Relaxed structures: BiSb5Te6

In BiSb5Te6, one Te atom in 18 (site 1 of 6) was replaced by S, Se or I. All runs used one cell of 36 atoms, in which the atoms and the lattice relaxed.

BiSb5Te6 (P3m1), relaxed in PBE+D3(BJ) (VASP):
{"group": "P3m1", "cell": {"a": 4.311, "c": 23.463}, "sites": [["Bi", "1c", "2/3", "1/3", 0.4677], ["Sb", "1a", 0, 0, 0.125], ["Sb", "1a", 0, 0, 0.8733], ["Sb", "1b", "1/3", "2/3", 0.2897], ["Sb", "1b", "1/3", "2/3", 0.5381], ["Sb", "1c", "2/3", "1/3", 0.7086], ["Te", "1a", 0, 0, 0.3631], ["Te", "1a", 0, 0, 0.6359], ["Te", "1b", "1/3", "2/3", 0.0529], ["Te", "1b", "1/3", "2/3", 0.7913], ["Te", "1c", "2/3", "1/3", 0.2085], ["Te", "1c", "2/3", "1/3", 0.946]]}

S substituting for Te (site 1 of 6) in BiSb5Te6 (P3m1), 1 in 18, relaxed in PBE+D3(BJ) (VASP):
{"group": "P31m", "cell": {"a": 7.433, "c": 23.444}, "sites": [["Bi", "1a", 0, 0, 0.5316], ["Bi", "2b", "1/3", "2/3", 0.532], ["S", "1a", 0, 0, 0.0682], ["Sb", "1a", 0, 0, 0.2886], ["Sb", "2b", "1/3", "2/3", 0.2898], ["Sb", "3c", 0, 0.3332, 0.7113], ["Sb", "3c", 0, 0.3335, 0.461], ["Sb", "3c", 0, 0.6652, 0.8773], ["Sb", "3c", 0, 0.6806, 0.1237], ["Te", "1a", 0, 0, 0.7933], ["Te", "2b", "1/3", "2/3", 0.0521], ["Te", "2b", "1/3", "2/3", 0.7925], ["Te", "3c", 0, 0.3287, 0.9497], ["Te", "3c", 0, 0.3406, 0.2056], ["Te", "3c", 0, 0.6668, 0.6374], ["Te", "3c", 0, 0.6691, 0.3625]]}

Se substituting for Te (site 1 of 6) in BiSb5Te6 (P3m1), 1 in 18, relaxed in PBE+D3(BJ) (VASP):
{"group": "P31m", "cell": {"a": 7.446, "c": 23.418}, "sites": [["Bi", "1a", 0, 0, 0.532], ["Bi", "2b", "1/3", "2/3", 0.5322], ["Sb", "1a", 0, 0, 0.2896], ["Sb", "2b", "1/3", "2/3", 0.2902], ["Sb", "3c", 0, 0.3332, 0.7112], ["Sb", "3c", 0, 0.3334, 0.4613], ["Sb", "3c", 0, 0.6654, 0.8768], ["Sb", "3c", 0, 0.6749, 0.1245], ["Se", "1a", 0, 0, 0.0611], ["Te", "1a", 0, 0, 0.793], ["Te", "2b", "1/3", "2/3", 0.0525], ["Te", "2b", "1/3", "2/3", 0.7925], ["Te", "3c", 0, 0.3299, 0.9492], ["Te", "3c", 0, 0.3378, 0.2065], ["Te", "3c", 0, 0.6668, 0.6374], ["Te", "3c", 0, 0.6682, 0.363]]}

I substituting for Te (site 1 of 6) in BiSb5Te6 (P3m1), 1 in 18, relaxed in PBE+D3(BJ) (VASP):
{"group": "P31m", "cell": {"a": 7.536, "c": 23.294}, "sites": [["Bi", "1a", 0, 0, 0.5325], ["Bi", "2b", "1/3", "2/3", 0.5324], ["I", "1a", 0, 0, 0.0559], ["Sb", "1a", 0, 0, 0.2982], ["Sb", "2b", "1/3", "2/3", 0.2934], ["Sb", "3c", 0, 0.3328, 0.7082], ["Sb", "3c", 0, 0.3333, 0.4625], ["Sb", "3c", 0, 0.6439, 0.1324], ["Sb", "3c", 0, 0.6663, 0.8711], ["Te", "1a", 0, 0, 0.788], ["Te", "2b", "1/3", "2/3", 0.0569], ["Te", "2b", "1/3", "2/3", 0.7886], ["Te", "3c", 0, 0.3294, 0.2102], ["Te", "3c", 0, 0.3367, 0.9422], ["Te", "3c", 0, 0.664, 0.3659], ["Te", "3c", 0, 0.6666, 0.6351]]}
